Orthorhombic Rh2CoNiTi2Al2 from first principles

Rh2CoNiTi2Al2 was derived from Rh2CoNiAl4 (P4/mmm; itself made from NiAl by substitution) by replacing 50% of the Al by Ti in an ordered pattern.

VASP relaxed the cell in PBEsol, with PBE PAW potentials (Al, Ti_sv, Co, Ni, Rh_pv), a 450 eV cutoff, Gaussian smearing of 0.1 eV. That geometry also served for r2SCAN+rVV10 (VASP). A copy was also relaxed with the machine-learned potential PET-OMat-S.

Computing times, on virtual CPUs of a shared server
Method | k-points | One run
PBEsol (VASP) | 6×6×12 | 16 min on 4 CPUs
r2SCAN+rVV10 (VASP) | 6×6×12 | 14 min on 8 CPUs
PET-OMat-S | n/a | under 1 s on 1 CPU
One run is the wall time to compute the 8-atom cell from scratch, at fixed geometry with those k-points, plus any analysis of its bands, orbitals and charges, which differs between methods.

The spins were started parallel, and another order may lie lower.

The crystal is orthorhombic (Cmmm). Its primitive cell in extended XYZ format, in Å:
8
Lattice="5.9638 0.0187 0 0.0187 5.9638 0 0 0 2.9467" pbc="T T T"
Ti 1.475 4.508 1.473
Ti 4.508 1.475 1.473
Al 1.511 1.511 1.473
Al 4.472 4.472 1.473
Co 0 0 0
Ni 2.991 2.991 0
Rh 0.009 2.982 0
Rh 2.982 0.009 0

Property | Method and value
Formation energy (eV/atom) | PBEsol gives −0.714, PET-OMat-S gives −0.705
Spin moment per atom (μB) | PBEsol gives 0.00, r2SCAN+rVV10 gives 0.19
Volume per atom (Å³) | PBEsol gives 13.10, PET-OMat-S gives 13.59
Bulk modulus (GPa) | PET-OMat-S gives 170

It has no band gap in PBEsol, and the states at the Fermi level are mainly Ti d, Co d and Rh d. With 8×8×16 k-points in place of 6×6×12, PBEsol converged to another spin state. PBEsol in the program Quantum ESPRESSO has no result, as it failed a test of convergence.

At 0 K, PET-OMat-S finds no imaginary vibration in a supercell of 16 atoms. Its PBEsol energy of mixing from Rh2CoNiAl4 and Rh2CoNiTi4 in the P4/mmm structure is −25 meV/atom.